Relaxed structures: Mg3RhAl3Si2

One point defect at a time was put into Mg3RhAl3Si2: Si vacancy; Rh-on-Si antisite; B interstitial. The perfect cell has 54 atoms. Its lattice was held, and the atoms relaxed.

A neutral Si vacancy in Mg3RhAl3Si2 (P31m), 54-atom cell, relaxed in r2SCAN:
{"group": "R3", "cell": {"a": 11.534, "c": 23.831}, "sites": [["Al", "9b", 0.0762, 0.4935, 0.5834], ["Al", "9b", 0.0809, 0.2503, 0.2498], ["Al", "9b", 0.0812, 0.4967, 0.7506], ["Al", "9b", 0.0815, 0.4967, 0.0832], ["Al", "9b", 0.0815, 0.2516, 0.5835], ["Al", "9b", 0.0817, 0.4978, 0.4162], ["Mg", "9b", 0.1965, 0.7278, 0.5009], ["Mg", "9b", 0.1968, 0.7281, 0.6657], ["Mg", "9b", 0.1971, 0.135, 0.3333], ["Mg", "9b", 0.1978, 0.7294, 0.8329], ["Mg", "9b", 0.1983, 0.1345, 0.5002], ["Mg", "9b", 0.1986, 0.7308, 0.3335], ["Rh", "9b", 0, 0.3313, 0.8331], ["Rh", "9b", 0.0007, 0.332, 0.0002], ["Si", "3a", 0, 0, 0.0823], ["Si", "3a", 0, 0, 0.2494], ["Si", "3a", 0, 0, 0.4168], ["Si", "3a", 0, 0, 0.5838], ["Si", "3a", 0, 0, 0.7509], ["Si", "9b", 0.0001, 0.6668, 0.0833], ["Si", "9b", 0.0022, 0.6678, 0.5834]]}

A neutral Si vacancy in Mg3RhAl3Si2 (P31m), 54-atom cell, relaxed in PBEsol:
{"group": "R3", "cell": {"a": 11.599, "c": 23.444}, "sites": [["Al", "9b", 0.0762, 0.4939, 0.5834], ["Al", "9b", 0.081, 0.2502, 0.2498], ["Al", "9b", 0.0816, 0.2511, 0.5834], ["Al", "9b", 0.0816, 0.4974, 0.7505], ["Al", "9b", 0.0817, 0.4973, 0.0832], ["Al", "9b", 0.082, 0.4985, 0.4163], ["Mg", "9b", 0.1979, 0.7293, 0.5013], ["Mg", "9b", 0.1979, 0.1344, 0.3334], ["Mg", "9b", 0.198, 0.1352, 0.9987], ["Mg", "9b", 0.1983, 0.7304, 0.8329], ["Mg", "9b", 0.1988, 0.7315, 0.3335], ["Mg", "9b", 0.199, 0.1343, 0.5002], ["Rh", "9b", 0.0001, 0.3318, 0.8331], ["Rh", "9b", 0.0003, 0.3322, 0.0003], ["Si", "3a", 0, 0, 0.0823], ["Si", "3a", 0, 0, 0.2495], ["Si", "3a", 0, 0, 0.4168], ["Si", "3a", 0, 0, 0.5837], ["Si", "3a", 0, 0, 0.7509], ["Si", "9b", 0.0002, 0.6668, 0.0833], ["Si", "9b", 0.0019, 0.6675, 0.5834]]}

A neutral Rh-on-Si antisite in Mg3RhAl3Si2 (P31m), 54-atom cell, relaxed in r2SCAN:
{"group": "R3", "cell": {"a": 11.534, "c": 23.831}, "sites": [["Al", "9b", 0.0771, 0.2504, 0.2497], ["Al", "9b", 0.0792, 0.2457, 0.9168], ["Al", "9b", 0.0812, 0.4971, 0.4156], ["Al", "9b", 0.0812, 0.4969, 0.0832], ["Al", "9b", 0.0815, 0.2518, 0.0844], ["Al", "9b", 0.0816, 0.498, 0.2503], ["Mg", "9b", 0.1924, 0.1332, 0.8349], ["Mg", "9b", 0.1925, 0.1325, 0.9985], ["Mg", "9b", 0.1969, 0.7308, 0.834], ["Mg", "9b", 0.1976, 0.7291, 0.9995], ["Mg", "9b", 0.1977, 0.7311, 0.3328], ["Mg", "9b", 0.1982, 0.1349, 0.5004], ["Rh", "3a", 0, 0, 0.9166], ["Rh", "9b", 0.0006, 0.3323, 0.0004], ["Rh", "9b", 0.0027, 0.3347, 0.4997], ["Si", "3a", 0, 0, 0.0854], ["Si", "3a", 0, 0, 0.2493], ["Si", "3a", 0, 0, 0.4166], ["Si", "3a", 0, 0, 0.5838], ["Si", "3a", 0, 0, 0.7482], ["Si", "9b", 0.0004, 0.6667, 0.75], ["Si", "9b", 0.0005, 0.6652, 0.9167]]}

A neutral Rh-on-Si antisite in Mg3RhAl3Si2 (P31m), 54-atom cell, relaxed in PBEsol:
{"group": "R3", "cell": {"a": 11.599, "c": 23.444}, "sites": [["Al", "9b", 0.0775, 0.2503, 0.2497], ["Al", "9b", 0.0792, 0.2451, 0.9168], ["Al", "9b", 0.0814, 0.4972, 0.0832], ["Al", "9b", 0.0815, 0.4977, 0.4156], ["Al", "9b", 0.0816, 0.2515, 0.0845], ["Al", "9b", 0.0819, 0.4985, 0.2502], ["Mg", "9b", 0.193, 0.1319, 0.9986], ["Mg", "9b", 0.1931, 0.1326, 0.8348], ["Mg", "9b", 0.197, 0.7321, 0.834], ["Mg", "9b", 0.198, 0.7323, 0.3327], ["Mg", "9b", 0.1983, 0.7308, 0.9995], ["Mg", "9b", 0.1989, 0.1343, 0.5003], ["Rh", "3a", 0, 0, 0.9166], ["Rh", "9b", 0.0004, 0.3321, 0.0003], ["Rh", "9b", 0.0027, 0.3349, 0.4997], ["Si", "3a", 0, 0, 0.0859], ["Si", "3a", 0, 0, 0.2493], ["Si", "3a", 0, 0, 0.4165], ["Si", "3a", 0, 0, 0.5837], ["Si", "3a", 0, 0, 0.7478], ["Si", "9b", 0.0002, 0.6671, 0.0832], ["Si", "9b", 0.0007, 0.6654, 0.9168]]}

A neutral B interstitial in Mg3RhAl3Si2 (P31m), 54-atom cell, relaxed in r2SCAN:
55
Lattice="3.3295 -5.7669 -7.9437 -6.6591 0 -7.9437 3.3295 5.7669 -7.9437" pbc="T T T"
Rh -0.054 0.052 -19.857
Al -0.837 -1.382 -17.87
Al 1.616 0.018 -17.866
Al -0.855 1.412 -17.845
Rh -3.319 -5.702 -15.91
Mg -1.94 -3.381 -15.86
Mg 1.332 -2.312 -15.873
Rh -0.035 0.018 -15.881
Mg 3.97 -0.009 -15.92
Mg 1.35 2.342 -15.93
Mg -1.96 3.493 -15.925
Mg -2.716 -0.021 -15.821
Si 3.275 1.874 -14.003
Si -3.31 2.013 -13.95
Al -1.702 -5.736 -13.9
Si 0.019 -3.843 -13.887
Si 3.322 -1.941 -13.902
Al 5.832 -1.37 -13.929
Al 1.61 -0.023 -13.928
Al 5.829 1.414 -13.924
Al -0.8 1.465 -13.937
Si -0.001 3.884 -13.938
Al -0.841 -1.399 -13.831
Si -3.419 -1.851 -13.591
Mg -1.877 -3.52 -11.911
Mg 1.34 -2.321 -11.911
B -4.408 -0.998 -11.918
Mg 3.892 -0.073 -11.908
Rh 0.039 0.035 -11.917
Mg -2.542 0.358 -11.918
Mg 1.316 2.352 -11.918
Mg 4.35 2.934 -11.911
Mg -1.989 3.511 -11.925
Si -3.419 -1.842 -10.233
Al 2.532 -4.364 -9.988
Al -0.839 -1.403 -9.993
Si 0.012 -3.847 -9.94
Si 3.318 -1.939 -9.893
Al 1.611 -0.028 -9.9
Al -4.977 0.101 -9.898
Al -0.787 1.448 -9.891
Si -3.3 2.012 -9.892
Si -0.001 3.871 -9.936
Al 2.509 4.344 -9.885
Si 3.27 1.886 -9.812
Mg -2.708 0.028 -7.973
Mg 1.368 -2.338 -7.919
Rh -0.023 -0.021 -7.929
Mg 1.285 2.354 -7.927
Al -0.826 -1.444 -5.987
Al 1.666 0.078 -6.002
Al -0.8 1.39 -5.919
Rh 0.18 -0.122 -3.973
Mg -2.636 -0.017 -3.976
Mg 1.39 2.378 -3.974

A neutral B interstitial in Mg3RhAl3Si2 (P31m), 54-atom cell, relaxed in PBEsol:
55
Lattice="3.3484 -5.7996 -7.8148 -6.6968 0 -7.8148 3.3484 5.7996 -7.8148" pbc="T T T"
Rh -0.05 0.046 -19.534
Al -0.841 -1.395 -17.579
Al 1.631 0.013 -17.574
Al -0.865 1.422 -17.554
Mg 4.006 -0.012 -15.664
Mg 1.335 2.353 -15.681
Mg -1.961 3.534 -15.667
Rh -3.338 -5.735 -15.648
Mg -1.979 -3.403 -15.592
Mg 1.339 -2.314 -15.612
Mg -2.711 -0.049 -15.563
Rh -0.032 0.014 -15.622
Si 3.293 1.884 -13.79
Al -1.706 -5.773 -13.672
Si 0.017 -3.867 -13.663
Si 3.341 -1.95 -13.675
Al 5.865 -1.382 -13.705
Al 1.627 -0.021 -13.703
Al 5.853 1.426 -13.694
Al -0.803 1.478 -13.713
Si -3.328 2.02 -13.743
Si 0.003 3.902 -13.702
Al -0.847 -1.412 -13.603
Si -3.442 -1.867 -13.364
Mg -1.902 -3.551 -11.716
Mg 1.344 -2.32 -11.719
B -4.455 -0.975 -11.724
Mg 3.935 -0.054 -11.716
Rh 0.034 0.036 -11.724
Mg -2.558 0.35 -11.728
Mg 1.33 2.346 -11.723
Mg 4.36 2.982 -11.713
Mg -2.008 3.53 -11.731
Si -3.441 -1.858 -10.07
Al 2.549 -4.384 -9.83
Si 0.015 -3.867 -9.777
Al -0.848 -1.416 -9.835
Si 0 3.89 -9.776
Si 3.34 -1.949 -9.742
Al 1.626 -0.027 -9.74
Al -5 0.109 -9.718
Al -0.794 1.461 -9.733
Si -3.317 2.02 -9.723
Al 2.527 4.366 -9.723
Si 3.288 1.893 -9.63
Mg 1.377 -2.332 -7.794
Mg -2.707 0.013 -7.843
Rh -0.025 -0.019 -7.806
Mg 1.277 2.362 -7.801
Al -0.829 -1.454 -5.889
Al 1.68 0.081 -5.928
Al -0.806 1.399 -5.819
Rh 0.181 -0.118 -3.909
Mg -2.639 -0.02 -3.91
Mg 1.4 2.374 -3.913
